Relaxed structures: Co3Pt2Cu3

The amount of Ir in Co3Pt2Cu3 was varied, by putting it in place of one Pt atom (next to 4 Co and 8 Cu) in cells of 32 and 16 atoms. In each cell the atoms and the lattice relaxed.

Ir substituting for Pt (next to 4 Co and 8 Cu) in Co3Pt2Cu3 (P4mm), 12.5% Ir, spin-polarized, relaxed in PBEsol (VASP):
{"group": "I4mm", "cell": {"a": 7.295, "c": 14.48}, "sites": [["Co", "8c", 0.2498, 0.2498, 0.2599], ["Co", "8d", 0, 0.2484, 0.8723], ["Co", "8d", 0, 0.2498, 0.3717], ["Cu", "8c", 0.2495, 0.2495, 0.9982], ["Cu", "8d", 0, 0.2483, 0.1247], ["Cu", "8d", 0, 0.2501, 0.6256], ["Ir", "2a", 0, 0, 0.9941], ["Pt", "2a", 0, 0, 0.2511], ["Pt", "2a", 0, 0, 0.4975], ["Pt", "2a", 0, 0, 0.7509], ["Pt", "4b", 0, 0.5, 0.2509], ["Pt", "4b", 0, 0.5, 0.4975]]}

Ir substituting for Pt (next to 4 Co and 8 Cu) in Co3Pt2Cu3 (P4mm), 25% Ir, spin-polarized, relaxed in PBEsol (VASP):
{"group": "I4mm", "cell": {"a": 5.169, "c": 14.395}, "sites": [["Co", "4b", 0, 0.5, 0.2599], ["Co", "8c", 0.2482, 0.2482, 0.8726], ["Cu", "4b", 0, 0.5, 0.4983], ["Cu", "8c", 0.248, 0.248, 0.1248], ["Ir", "2a", 0, 0, 0.9943], ["Pt", "2a", 0, 0, 0.2517], ["Pt", "2a", 0, 0, 0.4978], ["Pt", "2a", 0, 0, 0.7503]]}
